Relaxed structures: Cs2OsO2F4

A uniaxial stress strained Cs2OsO2F4 along [001]. Positive strain is tensile. Indices refer to the conventional cell of the ordered crystal (C2/m). On the hexagonal axes of the simpler crystal in which O and F aren't told apart, [001] is of the type <0001>. The atoms and the rest of the lattice relaxed, so that the only stress is the imposed one.

Cs2OsO2F4 (C2/m), relaxed in OFR2 (VASP):
{"group": "C2/m", "cell": {"a": 10.543, "b": 6.302, "c": 4.911, "beta": 90.22}, "sites": [["Cs", "4i", 0.1643, 0.5, 0.2968], ["F", "8j", 0.0814, 0.2335, 0.7885], ["O", "4i", 0.1305, 0, 0.2219], ["Os", "2a", 0, 0, 0]]}

Cs2OsO2F4 (C2/m), -2.4% uniaxial strain along [001], relaxed in r2SCAN (our DFT code):
{"group": "C2/m", "cell": {"a": 10.741, "b": 6.403, "c": 4.867, "beta": 90.23}, "sites": [["Cs", "4i", 0.1648, 0.5, 0.2966], ["F", "8j", 0.0786, 0.2289, 0.7874], ["O", "4i", 0.128, 0, 0.219], ["Os", "2a", 0, 0, 0]]}

Cs2OsO2F4 (C2/m), -2.4% uniaxial strain along [001], relaxed in PBEsol (our DFT code):
{"group": "C2/m", "cell": {"a": 10.631, "b": 6.347, "c": 4.893, "beta": 90.46}, "sites": [["Cs", "4i", 0.165, 0.5, 0.296], ["F", "8j", 0.0795, 0.2308, 0.7901], ["O", "4i", 0.1295, 0, 0.2206], ["Os", "2a", 0, 0, 0]]}

Cs2OsO2F4 (C2/m), -2.4% uniaxial strain along [001], relaxed in OFR2 (VASP):
{"group": "C2/m", "cell": {"a": 10.622, "b": 6.347, "c": 4.79, "beta": 90.0}, "sites": [["Cs", "4i", 0.1646, 0.5, 0.2932], ["F", "8j", 0.0804, 0.2328, 0.7839], ["O", "4i", 0.13, 0, 0.2253], ["Os", "2a", 0, 0, 0]]}

Cs2OsO2F4 (C2/m), -1.2% uniaxial strain along [001], relaxed in r2SCAN (our DFT code):
{"group": "C2/m", "cell": {"a": 10.707, "b": 6.383, "c": 4.927, "beta": 90.32}, "sites": [["Cs", "4i", 0.1647, 0.5, 0.298], ["F", "8j", 0.079, 0.229, 0.7895], ["O", "4i", 0.1283, 0, 0.2172], ["Os", "2a", 0, 0, 0]]}

Cs2OsO2F4 (C2/m), -1.2% uniaxial strain along [001], relaxed in PBEsol (our DFT code):
{"group": "C2/m", "cell": {"a": 10.596, "b": 6.331, "c": 4.953, "beta": 90.57}, "sites": [["Cs", "4i", 0.1646, 0.5, 0.2974], ["F", "8j", 0.0801, 0.2308, 0.7926], ["O", "4i", 0.1294, 0, 0.2196], ["Os", "2a", 0, 0, 0]]}

Cs2OsO2F4 (C2/m), -1.2% uniaxial strain along [001], relaxed in OFR2 (VASP):
{"group": "C2/m", "cell": {"a": 10.586, "b": 6.326, "c": 4.849, "beta": 90.1}, "sites": [["Cs", "4i", 0.1644, 0.5, 0.295], ["F", "8j", 0.0809, 0.2331, 0.7861], ["O", "4i", 0.1302, 0, 0.2236], ["Os", "2a", 0, 0, 0]]}

Cs2OsO2F4 (C2/m), +1.2% uniaxial strain along [001], relaxed in r2SCAN (our DFT code):
{"group": "C2/m", "cell": {"a": 10.639, "b": 6.349, "c": 5.046, "beta": 90.54}, "sites": [["Cs", "4i", 0.1644, 0.5, 0.3006], ["F", "8j", 0.0797, 0.2294, 0.7939], ["O", "4i", 0.1289, 0, 0.2139], ["Os", "2a", 0, 0, 0]]}

Cs2OsO2F4 (C2/m), +1.2% uniaxial strain along [001], relaxed in PBEsol (our DFT code):
{"group": "C2/m", "cell": {"a": 10.532, "b": 6.303, "c": 5.073, "beta": 91.0}, "sites": [["Cs", "4i", 0.1647, 0.5, 0.2983], ["F", "8j", 0.0806, 0.231, 0.7973], ["O", "4i", 0.1302, 0, 0.2167], ["Os", "2a", 0, 0, 0]]}

Cs2OsO2F4 (C2/m), +1.2% uniaxial strain along [001], relaxed in OFR2 (VASP):
{"group": "C2/m", "cell": {"a": 10.505, "b": 6.283, "c": 4.966, "beta": 90.35}, "sites": [["Cs", "4i", 0.1641, 0.5, 0.2986], ["F", "8j", 0.082, 0.2339, 0.7912], ["O", "4i", 0.1306, 0, 0.221], ["Os", "2a", 0, 0, 0]]}

Cs2OsO2F4 (C2/m), +2.4% uniaxial strain along [001], relaxed in r2SCAN (our DFT code):
{"group": "C2/m", "cell": {"a": 10.61, "b": 6.333, "c": 5.106, "beta": 90.66}, "sites": [["Cs", "4i", 0.1644, 0.5, 0.3015], ["F", "8j", 0.08, 0.2296, 0.7958], ["O", "4i", 0.1292, 0, 0.212], ["Os", "2a", 0, 0, 0]]}

Cs2OsO2F4 (C2/m), +2.4% uniaxial strain along [001], relaxed in PBEsol (our DFT code):
{"group": "C2/m", "cell": {"a": 10.499, "b": 6.293, "c": 5.133, "beta": 91.24}, "sites": [["Cs", "4i", 0.1646, 0.5, 0.2986], ["F", "8j", 0.081, 0.231, 0.8], ["O", "4i", 0.1304, 0, 0.2158], ["Os", "2a", 0, 0, 0]]}

Cs2OsO2F4 (C2/m), +2.4% uniaxial strain along [001], relaxed in OFR2 (VASP):
{"group": "C2/m", "cell": {"a": 10.472, "b": 6.266, "c": 5.025, "beta": 90.46}, "sites": [["Cs", "4i", 0.164, 0.5, 0.2999], ["F", "8j", 0.0823, 0.234, 0.7931], ["O", "4i", 0.131, 0, 0.2192], ["Os", "2a", 0, 0, 0]]}

Cs2OsO2F4 (C2/m), +2.4% uniaxial strain along [001], other dimensions held, relaxed in r2SCAN (our DFT code):
{"group": "C2/m", "cell": {"a": 10.673, "b": 6.365, "c": 5.106, "beta": 90.46}, "sites": [["Cs", "4i", 0.1644, 0.5, 0.3], ["F", "8j", 0.0797, 0.2287, 0.7958], ["O", "4i", 0.1283, 0, 0.2114], ["Os", "2a", 0, 0, 0]]}

Cs2OsO2F4 (C2/m), +2.4% uniaxial strain along [001], other dimensions held, relaxed in PBEsol (our DFT code):
{"group": "C2/m", "cell": {"a": 10.567, "b": 6.316, "c": 5.133, "beta": 90.83}, "sites": [["Cs", "4i", 0.1646, 0.5, 0.2969], ["F", "8j", 0.0807, 0.2305, 0.7993], ["O", "4i", 0.1295, 0, 0.2142], ["Os", "2a", 0, 0, 0]]}

Cs2OsO2F4 (C2/m), +2.4% uniaxial strain along [001], other dimensions held, relaxed in OFR2 (VASP):
{"group": "C2/m", "cell": {"a": 10.54, "b": 6.301, "c": 5.025, "beta": 90.23}, "sites": [["Cs", "4i", 0.1639, 0.5, 0.2987], ["F", "8j", 0.082, 0.2331, 0.7931], ["O", "4i", 0.13, 0, 0.2185], ["Os", "2a", 0, 0, 0]]}
